Crystal record: In2Al2P3Bi (Amm2)

This crystal was derived from In2Al2P3Sb (Amm2; itself made from InP by substitution) by replacing Sb by Bi.

How was it computed?
We optimised the atoms and lattice with plane-wave r2SCAN in our DFT code, keeping the symmetry. We then ran the hybrid HSE06 (VASP) on the result.

Computing times, on virtual CPUs of a shared Intel Xeon server
Method | k-points | One run
r2SCAN (our DFT code) | 6×4×4 | 2.8 min on 1 CPU
HSE06 (VASP) | 4×2×2 | not given
HISS (our DFT code) | 4×2×2 | 2.5 min on 1 CPU
One run is the wall time to compute the 8-atom cell from scratch, at fixed geometry with those k-points, plus any analysis of its bands, orbitals and charges, which differs between methods.

Spin-orbit coupling is left out of the properties listed below, though the crystal holds Bi. The formation energy's elemental references include orthorhombic P. For the thermal conductivity, force constants were fitted to randomly displaced supercells, with k-meshes of their own, for the phonons' Boltzmann equation with three-phonon, four-phonon and isotope scattering. The crystal is perfect, ordered and at its 0 K volume, and conduction and scattering by electrons are left out. With r2SCAN or PBEsol, half of about 90 measured crystals came within a fifth and nine in ten within a factor of 2, not counting the softest and most anharmonic, for which no value is given. Where a gap was too narrow for Born charges, long-range dipole forces are left out, which in tests changed a value by up to about 10%. A random alloy can conduct several times less than an ordered one, and tens of times less if its masses differ widely. A learned potential lacks long-range dipole forces, and is typically 10 to 25% from DFT.

Where are the atoms?
The crystal is orthorhombic (Amm2). Its primitive cell in POSCAR format:
In2Al2P3Bi
1.0
4.179 0 0
0 4.1448 5.9216
0 -4.1448 5.9216
Al P In Bi
2 3 2 1
Direct
0.5 0.5184 0.5184
0.5 0.9977 0.9977
0.5 0.8664 0.3635
0 0.8861 0.8861
0.5 0.3635 0.8664
0 0.5076 0.9759
0 0.9759 0.5076
0 0.3844 0.3844

What does the calculation predict?
Property | Method and value
Band gap (eV) | r2SCAN gives 0.44, HSE06 gives 0.70
Formation energy (eV/atom) | r2SCAN gives −0.323
Volume per atom (Å³) | r2SCAN gives 25.64
Mean lattice thermal conductivity at 300 K (W/(m K)) | r2SCAN gives 12.4

In r2SCAN the gap is direct; the valence edge is mainly Bi p and P p; the conduction edge is mainly P s and Al s. LDA in the program GPAW disagrees on the band gap, giving 0.00 eV. vdW-DF3-opt1 typically makes a semiconductor's gap 1.2 eV too narrow. VdW-DF3-opt1 in the program Quantum ESPRESSO disagrees on the band gap, giving 0.00 eV. The tight-binding model GFN1-xTB has no result, as it failed a test of convergence.

What is known of its stability?
At 0 K, r2SCAN finds no imaginary vibration at the zone centre.